Computed properties of IrCoSi2 (P21)

IrCoSi2 was modelled from IrCoGe2 (P21; itself made from CoSi by substitution) by replacing Ge by Si.

Structure relaxed by PBE in a DFT program. Relaxed separately: the machine-learned potential MACE-MPA-0 and r2SCAN.

Computing times, on virtual CPUs of a shared Intel Xeon (Granite Rapids) server
Method | k-points | One run
PBE | 7×7×7 | 1.7 min on 1 CPU
r2SCAN | 7×7×7 | 3.5 min on 1 CPU
HSE06 | 4×4×4 | 2.6 min on 2 CPUs
MACE-MPA-0 | n/a | under 1 s on 1 CPU
One run is the wall time to compute the 8-atom cell from scratch, at fixed geometry with those k-points, plus any analysis of its bands, orbitals and charges, which differs between methods.

The properties listed below are for a state with no moment on Co.

The crystal is monoclinic (P21). Its primitive cell in POSCAR format:
IrCoSi2
1.0
4.6234 0 -0.0035
0 4.6311 0
-0.0034 0 4.5985
Co Si Ir
2 4 2
Direct
0.6505 0.344 0.593
0.3495 0.844 0.407
0.177 0.3492 0.4107
0.3512 0.6582 0.8934
0.6488 0.1582 0.1066
0.823 0.8492 0.5893
0.845 0.6486 0.106
0.155 0.1486 0.894

At 0 K, PBE finds no imaginary vibration at the zone centre.

Formation energy (eV/atom): PBE gives −0.561, MACE-MPA-0 gives −0.600, r2SCAN gives −0.511
Volume per atom (Å³): PBE gives 12.31, MACE-MPA-0 gives 12.11, r2SCAN gives 12.00
Bulk modulus (GPa): PBE gives 236, MACE-MPA-0 gives 268
Shear modulus (GPa): PBE gives 83, MACE-MPA-0 gives 109
Highest TO phonon at Γ (cm⁻¹): PBE gives 403, MACE-MPA-0 gives 409

It has no band gap in PBE.